BaNd2Mn2O7 (I4/mmm)

The starting structure is Materials Project mp-18861.

VASP relaxed the atoms and the lattice in PBE+U, with PBE PAW potentials (O, Mn_pv, Ba_sv_GW, Nd_3), a 520 eV cutoff, Gaussian smearing of 0.05 eV, U = 3.9 eV on Mn d and 6×6×6 k-points along the computed cell's own vectors. r2SCAN was run once at that geometry, with no U, from the same starting spins. The spins are collinear and spin–orbit coupling is left out, so no moment has an orbital part. An atom's moment is the part within a sphere round it, so the atoms' moments needn't add up to the cell's. In a test, such moments on V to Ni lay typically 0.2 to 0.4 μB from measured ordered moments. In a test, a search of spin orders like the one below ended with antiparallel spins for three in four known antiferromagnets, and with parallel ones for seven in eight ferromagnets.

Computing times, on virtual CPUs of a shared server
Method | k-points | Work | Runs | Total CPU time
PBE+U (VASP) | 6×6×6 | 1 cell of 12 atoms, relaxed | 7 | 3.2 h
r2SCAN (VASP) | 6×6×6 | 1 cell of 12 atoms, fixed geometry | 1 | 18 min
A total includes any relaxation, mostly from another method's geometry, and further runs for band edges, spin states, other properties or references, whose cells and meshes can differ.

A machine-learned potential finds that the relaxed structure, once disturbed, distorts and gains about 11 meV per atom or more. The 4f electrons of Nd are frozen in the core, as in Nd³⁺, so no computed moment includes theirs. By Hund's rules the free ion has 3.27 μB, from spin and orbit together, and a crystal's field can lower that. In a metal, r2SCAN tends to overstate moments. The PBE+U formation energy is against the pure elements, each relaxed by the same method but with no U on Mn. It includes the fitted corrections of Wang et al. (2021) that the Materials Project uses: −0.687 eV for each O and −1.668 eV for each Mn. In a test on known compounds, such values lay typically 0.05 eV per atom from measured enthalpies, and over 0.18 in one case of ten. It doesn't show whether the crystal is stable against other compounds.

The crystal is tetragonal, I4/mmm (No. 139), with a = 3.962 Å, c = 20.563 Å. These and the sites are of the conventional cell, and the computed one has 12 atoms.

Element | Site | Position | Spin moment in PBE+U, without the 4f electrons of Nd (μB) | Spin moment in r2SCAN, without the 4f electrons of Nd (μB)
O | 8g | 0, 1/2, 0.1085 | −0.03 | 0.02
O | 4e | 0, 0, 0.2065 | −0.01 | 0.01
O | 2a | 0, 0, 0 | −0.05 | 0.01
Mn | 4e | 0, 0, 0.1002 | 3.98 | 3.79
Ba | 2b | 0, 0, 1/2 | 0.00 | 0.00
Nd | 4e | 0, 0, 0.3180 | 0.01 | 0.01

Net spin moment of the 12-atom cell, without the 4f electrons of Nd: PBE+U gives 8.00 μB, r2SCAN gives 8.00 μB
Formation energy: PBE+U gives −2.973 eV/atom
Volume: PBE+U gives 13.45 Å³ per atom

In PBE+U the state given has parallel spins, and no gap or one of under 0.1 eV. Its spins started with sizes of 5 μB on Mn. The crystal was first relaxed from a start with parallel spins, and two other patterns of signs were then tried at that geometry. The first state is the one given. The nearest other had antiparallel spins that cancel, and lay within 1 meV per atom of Mn of it, above or below. So small a difference leaves the true order open. The relaxation kept the symmetry of the atoms and their starting spins. Any distortions of under 0.02 Å were then averaged out.